Crystal record: Y2MnNi4As3 (P-4m2)

This crystal was modelled from Y2MnNi4P3 (P-4m2) by replacing P by As.

Structure relaxed by PBEsol in our DFT code. Also run on that structure: the hybrid HSE06 (our DFT code). Relaxed separately: the machine-learned potential MACE-MPA-0.

Computing times, on virtual CPUs of a shared AMD EPYC server
Method | k-points | One run
PBEsol (our DFT code) | 8×8×4 | 2.3 min on 1 CPU
r2SCAN (VASP) | 8×8×4 | not given
MS1 (VASP) | 8×8×4 | not given
HSE06 (our DFT code) | 8×8×4 | 2.3 min on 16 CPUs
MACE-MPA-0 | n/a | under 1 s on 1 CPU
PBEsol+DMFT (w2dynamics) | 10×10×4 | not given
One run is the wall time to compute the 10-atom cell from scratch, at fixed geometry with those k-points, plus any analysis of its bands, orbitals and charges, which differs between methods. DMFT's k-points and times are for primitive cells, which can have fewer atoms, and one run covers its bands and all the iterations of its loop.

The formation energy's elemental references include antiferromagnetic fcc Mn. HSE06 tends to make a metal's bands too wide and its moments too large, so a GGA is often nearer to measurement. The density of states is a broadened average over interpolated bands, and can be 20% or more from the value at the Fermi level itself. Bulk Y2MnNi4As3 was computed with parallel spins. At its relaxed geometry under PBEsol, the lower of two antiparallel starts ends within 15 meV per magnetic atom, so the true order is left open.

The crystal is tetragonal (P-4m2). Its primitive cell in POSCAR format:
Y2MnNi4As3
1.0
3.9302 0 0
0 3.9302 0
0 0 9.8243
As Mn Ni Y
3 1 4 2
Direct
0.5 0.5 0
0 0.5 0.6336
0.5 0 0.3664
0 0 0
0.5 0.5 0.5
0 0 0.5
0 0.5 0.8663
0.5 0 0.1337
0 0.5 0.256
0.5 0 0.744

At 0 K, PBEsol finds no imaginary vibration at the zone centre.

Property | Method and value
Formation energy (eV/atom) | PBEsol gives −0.751, MACE-MPA-0 gives −0.715
Spin moment per atom (μB) | PBEsol gives 0.35, HSE06 gives 0.46
Volume per atom (Å³) | PBEsol gives 15.18, MACE-MPA-0 gives 15.91
Bulk modulus (GPa) | PBEsol gives 137, MACE-MPA-0 gives 116
Density of states at E_F (states/eV per atom) | PBEsol gives 0.63, HSE06 gives 0.35
Shear modulus (GPa) | PBEsol gives 57, MACE-MPA-0 gives 47

It has no band gap in PBEsol. It has none in HSE06 either. OFR2 in the program VASP has no result, as it failed a test of convergence. Dynamical mean-field theory (PBEsol+DMFT in w2dynamics; U = 6 eV and J = 0.76 eV on Mn d; U = 8.5 eV and J = 0.93 eV on Ni d; a static U of 2 eV on As p) describes the paramagnet at 600 K. Such results depend on U and J, and some true Mott insulators stay metals. The paramagnet is a bad metal, in which d electrons of Mn scatter too strongly to form quasiparticles, so it has no mass enhancement. It has unscreened d moments of up to 3.5 μB.